Zr6Zn7 (R-3m)

This crystal was modelled from Hf6Zn7 (R-3m) by replacing Hf by Zr.

How was it computed?
r2SCAN: meta-GGA DFT (our DFT code), gave the structure
HSE06: hybrid DFT (our DFT code), relaxed for itself
PBEsol: plane-wave DFT (our DFT code), relaxed for itself
MACE-MPA-0: machine-learned potential, relaxed for itself

Computing times, on virtual CPUs of a shared AMD EPYC server
Method | k-points | One run
r2SCAN (our DFT code) | 7×7×7 | 2 min on 1 CPU
PBEsol (our DFT code) | 7×7×7 | 93 s on 1 CPU
r2SCAN (our DFT code, second run) | 7×7×7 | 77 s on 1 CPU
TASK (VASP) | 7×7×7 | not given
HSE06 (our DFT code) | 7×7×7 | 1.9 min on 16 CPUs
MACE-MPA-0 | n/a | under 1 s on 1 CPU
One run is the wall time to compute the 13-atom cell from scratch, at fixed geometry with those k-points, plus any analysis of its bands, orbitals and charges, which differs between methods.

HSE06 tends to make a metal's bands too wide and its moments too large, so a GGA is often nearer to measurement. The density of states is a broadened average over interpolated bands, and can be 20% or more from the value at the Fermi level itself.

Where are the atoms?
data_Zr6Zn7
_symmetry_space_group_name_H-M 'R-3m'
_symmetry_Int_Tables_number 166
_cell_length_a 5.277
_cell_length_b 5.277
_cell_length_c 28.605
_cell_angle_alpha 90
_cell_angle_beta 90
_cell_angle_gamma 120
loop_
_atom_site_label
_atom_site_fract_x
_atom_site_fract_y
_atom_site_fract_z
Zn1 0 0 0
Zn2 0.339 0.1695 0.0732
Zr1 0 0 0.1659
Zr2 0 0 0.3498
Zr3 0 0 0.4531

What does the calculation predict?
Property | r2SCAN | HSE06 | PBEsol | MACE-MPA-0
Formation energy (eV/atom) | −0.302 | −0.249 | −0.295 | −0.256
Volume per atom (Å³) | 17.69 | 18.02 | 17.17 | 17.92
Bulk modulus (GPa) | 108 | n/a | 113 | 92
Density of states within 0.4 eV of E_F (states/eV per atom) | 0.85 | 0.73 | 0.89 | n/a
Shear modulus (GPa) | 57 | n/a | 59 | 42
Debye temperature from elasticity (K) | 357 | n/a | 360 | 306
Highest phonon at Γ (cm⁻¹) | n/a | n/a | 246 | 183

It has no band gap in r2SCAN, and the states at the Fermi level are mainly Zr d. It has none in HSE06 either.

What is known of its stability?
At 0 K, PBEsol finds no imaginary vibration at the zone centre.